Relaxed structures: Ge3Si

A uniaxial stress strained Ge3Si along [001]. Positive strain is tensile. The atoms and the rest of the lattice relaxed, so that the only stress is the imposed one.

Ge3Si (P-4m2), relaxed in MS2 (GPAW):
{"group": "P-4m2", "cell": {"a": 3.969, "c": 5.605}, "sites": [["Ge", "1c", 0.5, 0.5, 0.5], ["Ge", "2g", 0, 0.5, 0.2444], ["Si", "1a", 0, 0, 0]]}

Ge3Si (P-4m2), +1.5% uniaxial strain along [001], relaxed in r2SCAN (VASP):
{"group": "P-4m2", "cell": {"a": 3.951, "c": 5.688}, "sites": [["Ge", "1c", 0.5, 0.5, 0.5], ["Ge", "2g", 0, 0.5, 0.2443], ["Si", "1a", 0, 0, 0]]}

Ge3Si (P-4m2), +1.5% uniaxial strain along [001], relaxed in PBEsol (Quantum ESPRESSO):
{"group": "P-4m2", "cell": {"a": 3.95, "c": 5.678}, "sites": [["Ge", "1c", 0.5, 0.5, 0.5], ["Ge", "2g", 0, 0.5, 0.2441], ["Si", "1a", 0, 0, 0]]}

Ge3Si (P-4m2), +1.5% uniaxial strain along [001], relaxed in PBE (GPAW):
{"group": "P-4m2", "cell": {"a": 4.008, "c": 5.763}, "sites": [["Ge", "1c", 0.5, 0.5, 0.5], ["Ge", "2g", 0, 0.5, 0.2439], ["Si", "1a", 0, 0, 0]]}

Ge3Si (P-4m2), +1.5% uniaxial strain along [001], relaxed in MS2 (GPAW):
{"group": "P-4m2", "cell": {"a": 3.953, "c": 5.689}, "sites": [["Ge", "1c", 0.5, 0.5, 0.5], ["Ge", "2g", 0, 0.5, 0.2445], ["Si", "1a", 0, 0, 0]]}

Ge3Si (P-4m2), +3% uniaxial strain along [001], relaxed in r2SCAN (VASP):
{"group": "P-4m2", "cell": {"a": 3.937, "c": 5.773}, "sites": [["Ge", "1c", 0.5, 0.5, 0.5], ["Ge", "2g", 0, 0.5, 0.2443], ["Si", "1a", 0, 0, 0]]}

Ge3Si (P-4m2), +3% uniaxial strain along [001], relaxed in PBEsol (Quantum ESPRESSO):
{"group": "P-4m2", "cell": {"a": 3.936, "c": 5.762}, "sites": [["Ge", "1c", 0.5, 0.5, 0.5], ["Ge", "2g", 0, 0.5, 0.2442], ["Si", "1a", 0, 0, 0]]}

Ge3Si (P-4m2), +3% uniaxial strain along [001], relaxed in PBE (GPAW):
{"group": "P-4m2", "cell": {"a": 3.994, "c": 5.848}, "sites": [["Ge", "1c", 0.5, 0.5, 0.5], ["Ge", "2g", 0, 0.5, 0.2439], ["Si", "1a", 0, 0, 0]]}

Ge3Si (P-4m2), +3% uniaxial strain along [001], relaxed in MS2 (GPAW):
{"group": "P-4m2", "cell": {"a": 3.938, "c": 5.773}, "sites": [["Ge", "1c", 0.5, 0.5, 0.5], ["Ge", "2g", 0, 0.5, 0.2445], ["Si", "1a", 0, 0, 0]]}

Ge3Si (P-4m2), +4.5% uniaxial strain along [001], relaxed in r2SCAN (VASP):
{"group": "P-4m2", "cell": {"a": 3.925, "c": 5.857}, "sites": [["Ge", "1c", 0.5, 0.5, 0.5], ["Ge", "2g", 0, 0.5, 0.2444], ["Si", "1a", 0, 0, 0]]}

Ge3Si (P-4m2), +4.5% uniaxial strain along [001], relaxed in PBEsol (Quantum ESPRESSO):
{"group": "P-4m2", "cell": {"a": 3.922, "c": 5.845}, "sites": [["Ge", "1c", 0.5, 0.5, 0.5], ["Ge", "2g", 0, 0.5, 0.2442], ["Si", "1a", 0, 0, 0]]}

Ge3Si (P-4m2), +4.5% uniaxial strain along [001], relaxed in PBE (GPAW):
{"group": "P-4m2", "cell": {"a": 3.982, "c": 5.933}, "sites": [["Ge", "1c", 0.5, 0.5, 0.5], ["Ge", "2g", 0, 0.5, 0.2439], ["Si", "1a", 0, 0, 0]]}

Ge3Si (P-4m2), +4.5% uniaxial strain along [001], relaxed in MS2 (GPAW):
{"group": "P-4m2", "cell": {"a": 3.925, "c": 5.857}, "sites": [["Ge", "1c", 0.5, 0.5, 0.5], ["Ge", "2g", 0, 0.5, 0.2445], ["Si", "1a", 0, 0, 0]]}

Ge3Si (P-4m2), +4.5% uniaxial strain along [001], other dimensions held, relaxed in r2SCAN (VASP):
{"group": "P-4m2", "cell": {"a": 3.968, "c": 5.857}, "sites": [["Ge", "1c", 0.5, 0.5, 0.5], ["Ge", "2g", 0, 0.5, 0.2443], ["Si", "1a", 0, 0, 0]]}

Ge3Si (P-4m2), +4.5% uniaxial strain along [001], other dimensions held, relaxed in PBEsol (Quantum ESPRESSO):
{"group": "P-4m2", "cell": {"a": 3.966, "c": 5.845}, "sites": [["Ge", "1c", 0.5, 0.5, 0.5], ["Ge", "2g", 0, 0.5, 0.2442], ["Si", "1a", 0, 0, 0]]}

Ge3Si (P-4m2), +4.5% uniaxial strain along [001], other dimensions held, relaxed in PBE (GPAW):
{"group": "P-4m2", "cell": {"a": 4.024, "c": 5.933}, "sites": [["Ge", "1c", 0.5, 0.5, 0.5], ["Ge", "2g", 0, 0.5, 0.2439], ["Si", "1a", 0, 0, 0]]}

Ge3Si (P-4m2), +4.5% uniaxial strain along [001], other dimensions held, relaxed in MS2 (GPAW):
{"group": "P-4m2", "cell": {"a": 3.969, "c": 5.857}, "sites": [["Ge", "1c", 0.5, 0.5, 0.5], ["Ge", "2g", 0, 0.5, 0.2445], ["Si", "1a", 0, 0, 0]]}
